Crystal record: Ba2Ga4Te3Se5 (Pm)

Ba2Ga4Te3Se5 was built from SrGa2Te4 (Cccm) by replacing Sr by Ba, then replacing 62.5% of the Te by Se in an ordered pattern.

Method
HSE06: hybrid DFT (our DFT code), gave the structure
r2SCAN: meta-GGA DFT (our DFT code), relaxed for itself
PET-OMat-S: machine-learned potential, relaxed for itself

Computing times, on virtual CPUs of a shared AMD EPYC server
Method | k-points | One run
HSE06 (our DFT code) | 4×4×2 | 87 s on 4 CPUs
r2SCAN (our DFT code) | 5×5×2 | 2.2 min on 2 CPUs
r2SCAN+D4 (our DFT code) | 5×5×2 | 57 s on 2 CPUs
HISS (our DFT code) | 4×4×2 | 2.1 min on 4 CPUs
PET-OMat-S | n/a | under 1 s on 1 CPU
One run is the wall time to compute the 14-atom cell from scratch, at fixed geometry with those k-points, plus any analysis of its bands, orbitals and charges, which differs between methods. Semilocal runs correct the energies, forces and stresses of HSE06 (our DFT code) and HISS (our DFT code) for a coarse k-mesh, and a single run's time leaves them out.

Spin-orbit coupling is left out of the properties listed below, though the crystal holds Te. The HSE06 k-mesh is coarse, which can put its gap about 0.05 eV off.

Structure
The crystal is monoclinic (Pm). Its primitive cell in fractional coordinates:
a, b, c = 6.864, 6.579, 11.731 Å; α, β, γ = 90°, 90°, 122.25°
Ga 0.7316 0.2581 0
Ga 0.239 0.7304 0
Ga 0.2557 0.7368 0.5
Ga 0.7562 0.2727 0.5
Ba 0.0149 0.0131 0.2492
Ba 0.0149 0.0131 0.7508
Se 0.9855 0.4974 0.1568
Se 0.9855 0.4974 0.8432
Se 0.3299 0.1447 0
Se 0.1356 0.3196 0.5
Se 0.8773 0.6905 0.5
Te 0.5074 0.0025 0.3283
Te 0.5074 0.0025 0.6717
Te 0.659 0.8213 0

Stability
At 0 K, HSE06 finds no imaginary vibration at the zone centre. Its HSE06 energy of mixing from BaGa2Te4 and BaGa2Se4 in the Cccm structure is +12 meV/atom.

Properties
Property | Method and value
Band gap (eV) | HSE06 gives 2.11, r2SCAN gives 1.61
Formation energy (eV/atom) | HSE06 gives −1.133, r2SCAN gives −1.148, PET-OMat-S gives −0.973
Volume per atom (Å³) | HSE06 gives 32.00, r2SCAN gives 31.95, PET-OMat-S gives 32.87
Bulk modulus (GPa) | PET-OMat-S gives 23

In HSE06 the gap is nearly direct. LDA in the program GPAW disagrees on the volume per atom, giving 29.33 Å³.